Crystal record: MgZr3 (R-3m)

The starting structure is a calculated one from the Alexandria database (agm003165210).

Structure relaxed by r2SCAN in the program VASP. Also run on that structure: optPBE-vdW (VASP). Relaxed separately: PBEsol (Quantum ESPRESSO) and the machine-learned potential PET-MAD-S 1.6.

Computing times, on virtual CPUs of a shared Intel Xeon server
Method | k-points | One run
r2SCAN (VASP) | 14×14×14 | not given
PBEsol (Quantum ESPRESSO) | 14×14×14 | 1.9 min on 8 CPUs
optPBE-vdW (VASP) | 14×14×14 | not given
PET-MAD-S 1.6 | n/a | under 1 s on 1 CPU
One run is the wall time to compute the 4-atom cell from scratch, at fixed geometry with those k-points, plus any analysis of its bands, orbitals and charges, which differs between methods.

optPBE-vdW is a nonlocal van der Waals functional whose exchange was fitted to molecular dimers. The density of states is a broadened average over interpolated bands, and can be 20% or more from the value at the Fermi level itself.

data_MgZr3
_symmetry_space_group_name_H-M 'R-3m'
_symmetry_Int_Tables_number 166
_cell_length_a 3.214
_cell_length_b 3.214
_cell_length_c 31.352
_cell_angle_alpha 90
_cell_angle_beta 90
_cell_angle_gamma 120
loop_
_atom_site_label
_atom_site_fract_x
_atom_site_fract_y
_atom_site_fract_z
Mg1 0 0 0
Zr1 0 0 0.5
Zr2 0 0 0.2479

Formation energy (eV/atom): r2SCAN gives 0.051, PBEsol gives 0.049, PET-MAD-S 1.6 gives 0.063
Volume per atom (Å³): r2SCAN gives 23.37, PBEsol gives 22.44, PET-MAD-S 1.6 gives 23.25
Bulk modulus (GPa): PET-MAD-S 1.6 gives 64
Density of states at E_F (states/eV per atom): r2SCAN gives 1.06, PBEsol gives 1.15, optPBE-vdW gives 1.19
Shear modulus (GPa): PET-MAD-S 1.6 gives 14
Debye temperature from elasticity (K): PET-MAD-S 1.6 gives 192
Highest phonon at Γ (cm⁻¹): PET-MAD-S 1.6 gives 229

It has no band gap in r2SCAN, and the states at the Fermi level are mainly Zr d. The force field EAM disagrees on the Debye temperature from elasticity, giving 271 K.

At 0 K, PBEsol in the program VASP finds no imaginary vibration at the zone centre. In r2SCAN it is unstable against its elements.